Relaxed structures: Pd3Au13

One point defect at a time was put into Pd3Au13: Pd vacancy (next to 11 Au and 1 Pd); Au vacancy (site 1 of 7); Au vacancy (site 3 of 7). The perfect cell has 32 atoms. Its lattice was held, and the atoms relaxed.

Pd3Au13 (Amm2), relaxed in r2SCAN:
{"group": "Amm2", "cell": {"a": 8.299, "b": 7.874, "c": 8.325}, "sites": [["Au", "2a", 0, 0, 0.5008], ["Au", "2b", 0.5, 0, 0.4987], ["Au", "2b", 0.5, 0, 0.994], ["Au", "4c", 0.2473, 0, 0.2471], ["Au", "4d", 0, 0.2445, 0.7499], ["Au", "4e", 0.5, 0.2481, 0.7466], ["Au", "8f", 0.2474, 0.2474, 0.9971], ["Pd", "2a", 0, 0, 0], ["Pd", "4c", 0.2502, 0, 0.7467]]}

Pd3Au13 (Amm2), relaxed in PBEsol:
{"group": "Amm2", "cell": {"a": 8.18, "b": 7.86, "c": 8.215}, "sites": [["Au", "2a", 0, 0, 0.5003], ["Au", "2b", 0.5, 0, 0.499], ["Au", "2b", 0.5, 0, 0.9946], ["Au", "4c", 0.2476, 0, 0.247], ["Au", "4d", 0, 0.2454, 0.7492], ["Au", "4e", 0.5, 0.2481, 0.747], ["Au", "8f", 0.2477, 0.2478, 0.9972], ["Pd", "2a", 0, 0, 0.9989], ["Pd", "4c", 0.2498, 0, 0.7471]]}

Pd3Au13 (Amm2), relaxed in r2SCAN+D3(BJ)-ATM:
{"group": "Amm2", "cell": {"a": 8.271, "b": 7.857, "c": 8.298}, "sites": [["Au", "2a", 0, 0, 0.5006], ["Au", "2b", 0.5, 0, 0.4987], ["Au", "2b", 0.5, 0, 0.9942], ["Au", "4c", 0.2473, 0, 0.2471], ["Au", "4d", 0, 0.2447, 0.7498], ["Au", "4e", 0.5, 0.2481, 0.7467], ["Au", "8f", 0.2475, 0.2474, 0.9971], ["Pd", "2a", 0, 0, 0.9998], ["Pd", "4c", 0.2501, 0, 0.7467]]}

A neutral Pd vacancy (next to 11 Au and 1 Pd) in Pd3Au13 (Amm2), 32-atom cell, relaxed in r2SCAN:
31
Lattice="0 -7.874 0 8.2993 0 0 0 0 8.3248" pbc="T T T"
Pd 8.289 0 0.013
Au 0.004 -5.857 2.084
Au 4.144 -5.889 2.05
Pd 2.078 -3.937 2.05
Pd 6.223 -3.937 2.055
Au 0.004 -2.017 2.084
Au 4.144 -1.985 2.05
Au 2.051 0 2.054
Au 6.248 0 2.054
Au 4.147 -3.937 4.123
Au 2.055 -5.909 4.162
Au 6.248 -5.886 4.151
Pd 0.009 -3.937 4.18
Au 2.055 -1.965 4.162
Au 6.248 -1.988 4.151
Au 0.015 0 4.177
Au 4.139 0 4.155
Au 0.045 -5.998 6.246
Au 4.107 -5.959 6.211
Au 2.051 -3.937 6.221
Au 6.256 -3.937 6.218
Au 0.045 -1.876 6.246
Au 4.107 -1.915 6.211
Pd 6.223 0 6.218
Au 2.053 -5.96 8.269
Au 6.243 -5.919 8.29
Au 0.009 -3.937 8.319
Au 4.143 -3.937 8.299
Au 6.243 -1.954 8.29
Au 2.053 -1.914 8.269
Au 4.139 0 8.263

A neutral Pd vacancy (next to 11 Au and 1 Pd) in Pd3Au13 (Amm2), 32-atom cell, relaxed in PBEsol:
31
Lattice="0 -7.86 0 8.18 0 0 0 0 8.2151" pbc="T T T"
Au 4.085 -5.879 2.027
Pd 2.044 -3.93 2.027
Pd 6.137 -3.93 2.032
Au 4.085 -1.981 2.027
Au 2.024 0 2.026
Au 6.156 0 2.028
Au 0.004 -5.855 2.051
Au 0.004 -2.005 2.051
Au 2.027 -5.898 4.105
Au 6.156 -5.88 4.096
Pd 0.009 -3.93 4.114
Au 4.087 -3.93 4.073
Au 2.027 -1.962 4.105
Au 6.156 -1.98 4.096
Au 0.017 0 4.122
Au 4.078 0 4.105
Au 4.053 -5.945 6.133
Au 2.025 -3.93 6.138
Au 6.161 -3.93 6.136
Au 4.053 -1.915 6.133
Pd 6.138 0 6.14
Au 0.04 -5.975 6.158
Au 0.04 -1.886 6.158
Au 2.025 -5.942 8.164
Au 6.15 -5.909 8.183
Au 0.008 -3.93 8.207
Au 4.082 -3.93 8.193
Au 6.15 -1.951 8.183
Au 2.025 -1.918 8.164
Au 4.077 0 8.157
Pd 8.173 0 8.214

A neutral Au vacancy (site 1 of 7) in Pd3Au13 (Amm2), 32-atom cell, relaxed in r2SCAN:
{"group": "Pmm2", "cell": {"a": 7.874, "b": 8.299, "c": 8.325}, "sites": [["Au", "1b", 0, 0.5, 0.4996], ["Au", "1b", 0, 0.5, 0.995], ["Au", "1c", 0.5, 0, 0.9992], ["Au", "1d", 0.5, 0.5, 0.4946], ["Au", "1d", 0.5, 0.5, 0.9996], ["Au", "2e", 0.2335, 0, 0.7405], ["Au", "2e", 0.2513, 0, 0.2534], ["Au", "2f", 0.2508, 0.5, 0.7459], ["Au", "2f", 0.252, 0.5, 0.2489], ["Au", "2g", 0, 0.2443, 0.2493], ["Au", "2h", 0.5, 0.2435, 0.7442], ["Au", "4i", 0.2443, 0.2404, 0.4976], ["Au", "4i", 0.2483, 0.2458, 0.9971], ["Pd", "1a", 0, 0, 0.9988], ["Pd", "1c", 0.5, 0, 0.4993], ["Pd", "2g", 0, 0.2526, 0.7481], ["Pd", "2h", 0.5, 0.2487, 0.2494]]}

A neutral Au vacancy (site 1 of 7) in Pd3Au13 (Amm2), 32-atom cell, relaxed in PBEsol:
{"group": "Pmm2", "cell": {"a": 7.86, "b": 8.18, "c": 8.215}, "sites": [["Au", "1b", 0, 0.5, 0.4995], ["Au", "1b", 0, 0.5, 0.9954], ["Au", "1c", 0.5, 0, 0.999], ["Au", "1d", 0.5, 0.5, 0.495], ["Au", "1d", 0.5, 0.5, 0.9995], ["Au", "2e", 0.236, 0, 0.7413], ["Au", "2e", 0.2507, 0, 0.2526], ["Au", "2f", 0.2499, 0.5, 0.7461], ["Au", "2f", 0.2518, 0.5, 0.249], ["Au", "2g", 0, 0.2444, 0.2495], ["Au", "2h", 0.5, 0.2446, 0.7446], ["Au", "4i", 0.245, 0.2415, 0.4976], ["Au", "4i", 0.2483, 0.2463, 0.9972], ["Pd", "1a", 0, 0, 0.9978], ["Pd", "1c", 0.5, 0, 0.4983], ["Pd", "2g", 0, 0.2511, 0.7477], ["Pd", "2h", 0.5, 0.2484, 0.2495]]}

A neutral Au vacancy (site 3 of 7) in Pd3Au13 (Amm2), 32-atom cell, relaxed in r2SCAN:
{"group": "Pmm2", "cell": {"a": 7.874, "b": 8.299, "c": 8.325}, "sites": [["Au", "1a", 0, 0, 0.5015], ["Au", "1b", 0, 0.5, 0.9928], ["Au", "1c", 0.5, 0, 0.0016], ["Au", "1d", 0.5, 0.5, 0.4942], ["Au", "1d", 0.5, 0.5, 0.9974], ["Au", "2e", 0.2467, 0, 0.7497], ["Au", "2e", 0.2556, 0, 0.2518], ["Au", "2f", 0.2358, 0.5, 0.7356], ["Au", "2f", 0.2457, 0.5, 0.2521], ["Au", "2g", 0, 0.2495, 0.2491], ["Au", "2h", 0.5, 0.2515, 0.7457], ["Au", "4i", 0.2472, 0.2523, 0.4971], ["Au", "4i", 0.2483, 0.2492, 0.9973], ["Pd", "1a", 0, 0, 0.0007], ["Pd", "1c", 0.5, 0, 0.5009], ["Pd", "2g", 0, 0.2478, 0.7475], ["Pd", "2h", 0.5, 0.2526, 0.248]]}

A neutral Au vacancy (site 3 of 7) in Pd3Au13 (Amm2), 32-atom cell, relaxed in PBEsol:
{"group": "Pmm2", "cell": {"a": 7.86, "b": 8.18, "c": 8.215}, "sites": [["Au", "1a", 0, 0, 0.5008], ["Au", "1b", 0, 0.5, 0.9936], ["Au", "1c", 0.5, 0, 0.0009], ["Au", "1d", 0.5, 0.5, 0.4948], ["Au", "1d", 0.5, 0.5, 0.9977], ["Au", "2e", 0.247, 0, 0.7488], ["Au", "2e", 0.2546, 0, 0.251], ["Au", "2f", 0.2378, 0.5, 0.7377], ["Au", "2f", 0.2466, 0.5, 0.2517], ["Au", "2g", 0, 0.25, 0.2493], ["Au", "2h", 0.5, 0.251, 0.7457], ["Au", "4i", 0.2469, 0.2523, 0.4973], ["Au", "4i", 0.2482, 0.2493, 0.9974], ["Pd", "1a", 0, 0, 0.9994], ["Pd", "1c", 0.5, 0, 0.4995], ["Pd", "2g", 0, 0.2483, 0.7474], ["Pd", "2h", 0.5, 0.2518, 0.2486]]}

A neutral Au vacancy (site 3 of 7) in Pd3Au13 (Amm2), 32-atom cell, relaxed in r2SCAN+D3(BJ)-ATM:
{"group": "Pmm2", "cell": {"a": 7.857, "b": 8.271, "c": 8.298}, "sites": [["Au", "1a", 0, 0, 0.5014], ["Au", "1b", 0, 0.5, 0.9929], ["Au", "1c", 0.5, 0, 0.0015], ["Au", "1d", 0.5, 0.5, 0.4944], ["Au", "1d", 0.5, 0.5, 0.9975], ["Au", "2e", 0.2468, 0, 0.7496], ["Au", "2e", 0.2555, 0, 0.2517], ["Au", "2f", 0.2358, 0.5, 0.7357], ["Au", "2f", 0.2456, 0.5, 0.2522], ["Au", "2g", 0, 0.2496, 0.2492], ["Au", "2h", 0.5, 0.2515, 0.7457], ["Au", "4i", 0.2469, 0.2525, 0.4971], ["Au", "4i", 0.2483, 0.2493, 0.9973], ["Pd", "1a", 0, 0, 0.0005], ["Pd", "1c", 0.5, 0, 0.5007], ["Pd", "2g", 0, 0.2479, 0.7474], ["Pd", "2h", 0.5, 0.2525, 0.2481]]}
